Relaxed structures: IrCo2NiGa4

Films of IrCo2NiGa4 with (11-20) faces were cut to different thicknesses. Each has the bulk's composition, and bare surfaces. Indices refer to the conventional cell of the ordered crystal (R-3m). On the cubic axes of the simpler crystal in which Ni and Ir aren't told apart, (11-20) is of the type {110}. The in-plane lattice was held at the bulk's, and all atoms relaxed.

The (11-20) surface of IrCo2NiGa4 (R-3m), 4.1 Å film, spin-polarized, relaxed in r2SCAN:
16
Lattice="7.1632 0.0007 0 -2.3856 6.7499 0 0 0 15.054" pbc="T T F"
Ga 5.986 0.878 6.415
Ga 3.605 2.56 6.409
Ga 1.173 4.19 6.409
Ga -1.208 5.873 6.415
Ir 3.582 0 6.5
Co 1.184 1.661 6.535
Co 3.593 5.09 6.535
Ni -1.193 3.375 6.559
Ni 0 0 8.495
Co 4.786 1.715 8.519
Co -0.009 5.036 8.519
Ga 2.366 0.815 8.645
Ga -0.016 2.498 8.639
Ir 2.389 3.375 8.554
Ga 4.793 4.253 8.639
Ga 2.412 5.935 8.645

The (11-20) surface of IrCo2NiGa4 (R-3m), 4.1 Å film, spin-polarized, relaxed in PBEsol:
16
Lattice="7.1188 0.0006 0 -2.3708 6.7081 0 0 0 15.054" pbc="T T F"
Ga 3.546 2.562 6.34
Ga 1.202 4.147 6.34
Ga 5.993 0.823 6.353
Ga -1.245 5.886 6.353
Ir 3.559 0 6.558
Ni -1.185 3.354 6.606
Co 1.15 1.681 6.701
Co 3.598 5.028 6.701
Ni 0 0 8.448
Co 4.783 1.674 8.353
Co -0.035 5.035 8.353
Ir 2.374 3.354 8.496
Ga 2.387 0.793 8.714
Ga -0.059 2.532 8.701
Ga 4.807 4.177 8.701
Ga 2.361 5.916 8.714

The (11-20) surface of IrCo2NiGa4 (R-3m), 6.2 Å film, spin-polarized, relaxed in r2SCAN:
24
Lattice="7.1632 0.0007 0 -2.3856 6.7499 0 0 0 17.108" pbc="T T F"
Ga 5.989 0.864 6.369
Ga 3.607 2.555 6.357
Ga 1.17 4.195 6.357
Ga -1.211 5.886 6.369
Ir 3.582 0 6.564
Co 1.154 1.677 6.563
Ni -1.193 3.375 6.614
Co 3.624 5.073 6.563
Ni 0 0 8.554
Ga 2.322 0.82 8.554
Co 4.775 1.721 8.554
Ga -0.027 2.489 8.554
Ir 2.389 3.375 8.554
Ga 4.805 4.262 8.554
Co 0.003 5.029 8.554
Ga 2.456 5.93 8.554
Ir 3.582 0 10.544
Co 1.154 1.677 10.545
Ni -1.193 3.375 10.494
Co 3.624 5.073 10.545
Ga 5.989 0.864 10.739
Ga -1.211 5.886 10.739
Ga 3.607 2.555 10.751
Ga 1.17 4.195 10.751

The (11-20) surface of IrCo2NiGa4 (R-3m), 6.2 Å film, spin-polarized, relaxed in PBEsol:
24
Lattice="7.1188 0.0006 0 -2.3708 6.7081 0 0 0 17.108" pbc="T T F"
Ga 3.568 2.552 6.341
Ga 1.18 4.157 6.341
Ga 5.969 0.849 6.356
Ga -1.221 5.859 6.356
Ir 3.559 0 6.568
Co 1.15 1.672 6.641
Ni -1.185 3.354 6.633
Co 3.598 5.036 6.641
Ni 0 0 8.554
Ga 2.328 0.806 8.554
Co 4.764 1.706 8.554
Ga -0.045 2.495 8.554
Ir 2.374 3.354 8.554
Ga 4.793 4.213 8.554
Co -0.016 5.003 8.554
Ga 2.42 5.903 8.554
Ir 3.559 0 10.54
Co 1.15 1.672 10.467
Ni -1.185 3.354 10.475
Co 3.598 5.036 10.467
Ga 5.969 0.849 10.752
Ga 3.568 2.552 10.767
Ga 1.18 4.157 10.767
Ga -1.221 5.859 10.752

The (11-20) surface of IrCo2NiGa4 (R-3m), 8.2 Å film, spin-polarized, relaxed in r2SCAN:
32
Lattice="7.1632 0.0007 0 -2.3856 6.7499 0 0 0 19.1621" pbc="T T F"
Ga 3.604 2.551 6.349
Ga 1.173 4.199 6.349
Ga 5.993 0.859 6.372
Ga -1.215 5.892 6.372
Ir 3.582 0 6.515
Co 1.156 1.682 6.539
Co 3.621 5.069 6.539
Ni -1.193 3.375 6.59
Ga 2.343 0.817 8.52
Ga -0.032 2.5 8.537
Ga 4.809 4.25 8.537
Ga 2.435 5.934 8.52
Ni 0 0 8.615
Co 4.787 1.717 8.57
Ir 2.389 3.375 8.593
Co -0.01 5.034 8.57
Ni -1.193 3.375 10.547
Ir 3.582 0 10.569
Ga 6.002 0.875 10.626
Co 1.183 1.659 10.592
Ga 3.627 2.559 10.642
Ga 1.15 4.192 10.642
Co 3.595 5.092 10.592
Ga -1.224 5.875 10.626
Ni 0 0 12.573
Co 4.814 1.694 12.623
Ir 2.389 3.375 12.647
Co -0.036 5.056 12.623
Ga 2.366 0.824 12.813
Ga -0.022 2.517 12.79
Ga 4.8 4.234 12.79
Ga 2.412 5.926 12.813

The (11-20) surface of IrCo2NiGa4 (R-3m), 8.2 Å film, spin-polarized, relaxed in PBEsol:
32
Lattice="7.1188 0.0006 0 -2.3708 6.7081 0 0 0 19.1621" pbc="T T F"
Ga 5.973 0.84 6.319
Ga 3.567 2.548 6.307
Ga 1.181 4.161 6.307
Ga -1.225 5.869 6.319
Ir 3.559 0 6.564
Co 1.142 1.686 6.645
Ni -1.185 3.354 6.637
Co 3.606 5.022 6.645
Ga 2.328 0.807 8.546
Ga 2.42 5.901 8.546
Ni 0 0 8.588
Co 4.766 1.704 8.598
Ga -0.042 2.495 8.56
Ir 2.374 3.354 8.575
Ga 4.79 4.214 8.56
Co -0.018 5.005 8.598
Ir 3.559 0 10.587
Ga 5.975 0.86 10.602
Co 1.167 1.651 10.564
Ga 3.605 2.547 10.616
Ni -1.185 3.354 10.574
Ga 1.143 4.161 10.616
Co 3.581 5.058 10.564
Ga -1.227 5.849 10.602
Ni 0 0 12.525
Co 4.792 1.668 12.517
Co -0.044 5.04 12.517
Ir 2.374 3.354 12.598
Ga -0.04 2.515 12.844
Ga 4.788 4.194 12.844
Ga 2.367 0.807 12.855
Ga 2.381 5.902 12.855

The (11-20) surface of IrCo2NiGa4 (R-3m), 10.3 Å film, spin-polarized, relaxed in r2SCAN:
40
Lattice="7.1632 0.0007 0 -2.3856 6.7499 0 0 0 21.2161" pbc="T T F"
Ga 3.616 2.546 6.331
Ga 1.162 4.205 6.331
Ga 5.993 0.86 6.363
Ga -1.215 5.891 6.363
Ir 3.582 0 6.525
Co 1.154 1.688 6.532
Co 3.623 5.062 6.532
Ni -1.193 3.375 6.598
Ga 2.334 0.82 8.521
Ga -0.035 2.5 8.545
Ga 4.813 4.251 8.545
Ga 2.443 5.93 8.521
Ni 0 0 8.593
Co 4.786 1.71 8.568
Ir 2.389 3.375 8.562
Co -0.008 5.041 8.568
Ir 3.582 0 10.608
Ga 6.012 0.865 10.608
Co 1.175 1.663 10.608
Ga 3.622 2.561 10.608
Ni -1.193 3.375 10.608
Ga 1.155 4.19 10.608
Co 3.603 5.088 10.608
Ga -1.234 5.885 10.608
Ni 0 0 12.623
Co 4.786 1.71 12.648
Co -0.008 5.041 12.648
Ga 2.334 0.82 12.695
Ga -0.035 2.5 12.672
Ir 2.389 3.375 12.654
Ga 4.813 4.251 12.672
Ga 2.443 5.93 12.695
Ni -1.193 3.375 14.618
Ir 3.582 0 14.691
Co 1.154 1.688 14.684
Co 3.623 5.062 14.684
Ga 5.993 0.86 14.853
Ga 3.616 2.546 14.885
Ga 1.162 4.205 14.885
Ga -1.215 5.891 14.853

The (11-20) surface of IrCo2NiGa4 (R-3m), 10.3 Å film, spin-polarized, relaxed in PBEsol:
40
Lattice="7.1188 0.0006 0 -2.3708 6.7081 0 0 0 21.2161" pbc="T T F"
Ga 5.976 0.836 6.302
Ga 3.565 2.547 6.296
Ga 1.183 4.162 6.296
Ga -1.228 5.873 6.302
Ir 3.559 0 6.56
Co 1.136 1.694 6.648
Ni -1.185 3.354 6.635
Co 3.612 5.015 6.648
Ga 2.326 0.808 8.534
Ga 2.422 5.901 8.534
Ni 0 0 8.608
Co 4.767 1.697 8.615
Ga -0.045 2.497 8.557
Ir 2.374 3.354 8.582
Ga 4.793 4.212 8.557
Co -0.019 5.012 8.615
Ir 3.559 0 10.608
Ga 5.975 0.861 10.608
Co 1.177 1.653 10.608
Ga 3.612 2.544 10.608
Ni -1.185 3.354 10.608
Ga 1.136 4.165 10.608
Co 3.571 5.056 10.608
Ga -1.227 5.848 10.608
Ni 0 0 12.608
Co 4.767 1.697 12.601
Ir 2.374 3.354 12.634
Co -0.019 5.012 12.601
Ga 2.326 0.808 12.682
Ga -0.045 2.497 12.659
Ga 4.793 4.212 12.659
Ga 2.422 5.901 12.682
Co 1.136 1.694 14.568
Ni -1.185 3.354 14.581
Co 3.612 5.015 14.568
Ir 3.559 0 14.657
Ga 5.976 0.836 14.914
Ga 3.565 2.547 14.92
Ga 1.183 4.162 14.92
Ga -1.228 5.873 14.914
